Relaxed structures: Au7Ag3

The amount of Cd in Au7Ag3 was varied, by putting it in place of one Ag atom (next to 2 Ag and 10 Au) in cells of 50 and 20 atoms. In each cell the atoms and the lattice relaxed.

Au7Ag3 (C2/m), relaxed in PBEsol:
{"group": "C2/m", "cell": {"a": 14.757, "b": 4.008, "c": 5.809, "beta": 100.93}, "sites": [["Ag", "2a", 0, 0, 0], ["Ag", "4i", 0.2006, 0, 0.6], ["Au", "2c", 0, 0, 0.5], ["Au", "4i", 0.1001, 0.5, 0.7991], ["Au", "4i", 0.1004, 0.5, 0.3], ["Au", "4i", 0.1998, 0, 0.0999]]}

Cd substituting for Ag (next to 2 Ag and 10 Au) in Au7Ag3 (C2/m), 6.67% Cd, relaxed in r2SCAN:
50
Lattice="-7.4289 -6.1648 -0.1413 1.1452 -8.2468 -5.7272 6.2972 -6.1526 5.795" pbc="T T T"
Au -0.569 -10.291 -4.618
Au -5.134 -12.343 -4.132
Au 2.299 -10.305 -4.005
Ag -2.277 -12.333 -3.521
Ag -2.298 -8.236 -3.499
Au 0.581 -12.347 -2.891
Au 0.561 -8.236 -2.88
Cd -3.995 -14.402 -2.396
Ag -3.991 -10.285 -2.389
Ag 3.449 -12.352 -2.273
Au -1.139 -14.401 -1.792
Au -1.146 -10.288 -1.77
Au -1.152 -6.174 -1.755
Au -5.711 -8.228 -1.272
Au 1.729 -14.397 -1.171
Au 1.719 -10.293 -1.151
Au 1.713 -6.167 -1.138
Au -2.847 -12.333 -0.663
Au -2.85 -8.23 -0.652
Au -2.853 -4.111 -0.637
Au 4.59 -14.397 -0.55
Au 4.588 -10.295 -0.536
Ag 0.011 -16.449 -0.061
Ag 0.006 -12.345 -0.043
Ag 0.001 -8.227 -0.026
Ag -0.004 -4.109 -0.016
Au -4.571 -10.279 0.461
Au -4.567 -6.167 0.478
Au 2.867 -16.445 0.559
Au 2.862 -12.341 0.576
Au 2.854 -8.223 0.606
Au -1.712 -14.392 1.071
Au -1.705 -10.284 1.083
Au -1.709 -6.163 1.095
Au 5.722 -12.338 1.196
Au 1.156 -14.39 1.68
Au 1.158 -10.28 1.702
Au 1.154 -6.158 1.715
Ag -3.415 -8.233 2.192
Ag 3.999 -10.277 2.314
Ag 4.002 -6.16 2.33
Au -0.559 -12.331 2.805
Au -0.558 -8.215 2.821
Au 6.866 -10.275 2.931
Ag 2.305 -12.333 3.424
Ag 2.303 -8.21 3.444
Au -2.277 -10.269 3.929
Au 5.146 -8.213 4.053
Au 0.59 -10.266 4.541
Ag -1.128 -12.316 5.651

Cd substituting for Ag (next to 2 Ag and 10 Au) in Au7Ag3 (C2/m), 6.67% Cd, relaxed in PBEsol:
50
Lattice="-7.332 -6.1165 -0.1425 1.1207 -8.1737 -5.6439 6.2239 -6.1128 5.7442" pbc="T T T"
Au -0.57 -10.205 -4.548
Au -5.078 -12.24 -4.074
Au 2.258 -10.219 -3.94
Ag -2.256 -12.234 -3.462
Ag -2.275 -8.168 -3.448
Au 0.567 -12.246 -2.837
Au 0.548 -8.168 -2.832
Cd -3.943 -14.285 -2.356
Ag -3.943 -10.203 -2.353
Ag 3.399 -12.25 -2.222
Au -1.121 -14.285 -1.747
Au -1.133 -10.205 -1.736
Au -1.14 -6.124 -1.727
Au -5.639 -8.164 -1.254
Au 1.707 -14.283 -1.131
Au 1.694 -10.211 -1.118
Au 1.687 -6.117 -1.112
Au -2.81 -12.234 -0.636
Au -2.815 -8.165 -0.636
Au -2.819 -4.078 -0.626
Au 4.528 -14.283 -0.513
Au 4.526 -10.213 -0.502
Ag 0.011 -16.32 -0.036
Ag 0.007 -12.247 -0.024
Ag 0.002 -8.162 -0.015
Ag -0.005 -4.079 -0.01
Au -4.51 -10.199 0.463
Au -4.507 -6.121 0.466
Au 2.831 -16.319 0.58
Au 2.827 -12.245 0.591
Au 2.82 -8.159 0.614
Au -1.688 -14.28 1.075
Au -1.68 -10.202 1.083
Au -1.686 -6.117 1.088
Au 5.649 -12.244 1.209
Au 1.142 -14.28 1.682
Au 1.144 -10.201 1.697
Au 1.141 -6.113 1.706
Ag -3.37 -8.169 2.174
Ag 3.95 -10.2 2.31
Ag 3.953 -6.114 2.32
Au -0.548 -12.238 2.788
Au -0.546 -8.154 2.799
Au 6.78 -10.199 2.921
Ag 2.28 -12.241 3.401
Ag 2.279 -8.151 3.417
Au -2.24 -10.193 3.893
Au 5.086 -8.155 4.024
Au 0.588 -10.192 4.501
Ag -1.105 -12.229 5.599

Cd substituting for Ag (next to 2 Ag and 10 Au) in Au7Ag3 (C2/m), 16.7% Cd, relaxed in r2SCAN:
20
Lattice="-1.1328 -4.1343 5.7123 1.1574 -4.129 -5.7034 7.4084 2.0435 0.1067" pbc="T T T"
Ag 8.562 -2.087 -5.595
Ag 5.142 -2.062 -3.368
Au 7.983 -2.085 -2.743
Cd 3.435 -4.139 -2.229
Au 6.282 -4.15 -1.628
Au 6.273 -0.013 -1.625
Au 1.729 -6.21 -1.112
Au 1.718 -2.065 -1.115
Au 4.589 -6.216 -0.504
Au 4.576 -2.072 -0.51
Ag 7.417 -2.087 0.108
Au 2.856 -4.141 0.631
Au 2.852 -0.011 0.624
Au 5.717 -4.146 1.232
Au 5.702 -0.02 1.233
Au 1.16 -6.2 1.739
Au 1.147 -2.077 1.737
Ag 4.001 -2.096 2.341
Au -0.557 -4.135 2.862
Ag 2.298 -4.141 3.479

Cd substituting for Ag (next to 2 Ag and 10 Au) in Au7Ag3 (C2/m), 16.7% Cd, relaxed in PBEsol:
20
Lattice="-1.1294 -4.0806 5.652 1.1494 -4.0824 -5.6493 7.3361 2.0227 0.0998" pbc="T T T"
Ag 8.482 -2.062 -5.546
Ag 5.091 -2.039 -3.338
Au 7.905 -2.057 -2.725
Cd 3.405 -4.089 -2.216
Au 6.224 -4.098 -1.617
Au 6.212 -0.012 -1.616
Au 1.71 -6.134 -1.107
Au 1.7 -2.038 -1.108
Au 4.543 -6.141 -0.502
Au 4.532 -2.044 -0.505
Ag 7.343 -2.056 0.096
Au 2.825 -4.088 0.616
Au 2.822 -0.008 0.607
Au 5.656 -4.092 1.21
Au 5.645 -0.017 1.217
Au 1.141 -6.12 1.714
Au 1.132 -2.051 1.715
Ag 3.955 -2.065 2.314
Au -0.558 -4.083 2.829
Ag 2.27 -4.088 3.435
